Computed properties of Ti2Ir2GaAl (Amm2)

Ti2Ir2GaAl was modelled from Hf2Ir2GaAl (Amm2; itself made from HfIrAl by substitution) by replacing Hf by Ti.

How was it computed?
Structure relaxed by PBE in the program VASP. Relaxed separately: the machine-learned potential SevenNet-0.

Computing times, on virtual CPUs of a shared server
Method | k-points | One run
PBE (VASP) | 4×8×8 | 3.6 min on 8 CPUs
SevenNet-0 | n/a | under 1 s on 1 CPU
One run is the wall time to compute the 12-atom cell from scratch, at fixed geometry with those k-points, plus any analysis of its bands, orbitals and charges, which differs between methods.

A machine-learned potential finds that this structure, once disturbed, distorts and gains at least 18 meV per atom. The density of states is a broadened average over interpolated bands, and can be 20% or more from the value at the Fermi level itself. The spins were started parallel, and another order may lie lower.

What does the calculation predict?
Property | Method and value
Formation energy (eV/atom) | PBE gives −0.621, SevenNet-0 gives −0.650
Spin moment per atom (μB) | PBE gives 0.09
Volume per atom (Å³) | PBE gives 15.84, SevenNet-0 gives 15.79
Density of states within 0.4 eV of E_F (states/eV per atom) | PBE gives 0.83

It has no band gap in PBE, and the states at the Fermi level are mainly Ti d and Ir d.

What is known of its stability?
At 0 K, SevenNet-0 finds it unstable, with imaginary vibration at the zone centre (down to 29i cm⁻¹).

Where are the atoms?
data_Ti2Ir2GaAl
_symmetry_space_group_name_H-M 'Amm2'
_symmetry_Int_Tables_number 38
_cell_length_a 7.971
_cell_length_b 5.274
_cell_length_c 9.042
_cell_angle_alpha 90
_cell_angle_beta 90
_cell_angle_gamma 90
loop_
_atom_site_label
_atom_site_fract_x
_atom_site_fract_y
_atom_site_fract_z
Al1 0.2484 0 0.0074
Ga1 0.5 0.2393 0.4088
Ti1 0.2807 0 0.6668
Ti2 0.1675 0 0.3316
Ir1 0.5 0 0.1672
Ir2 0 0.2548 0.0852
Ir3 0 0 0.833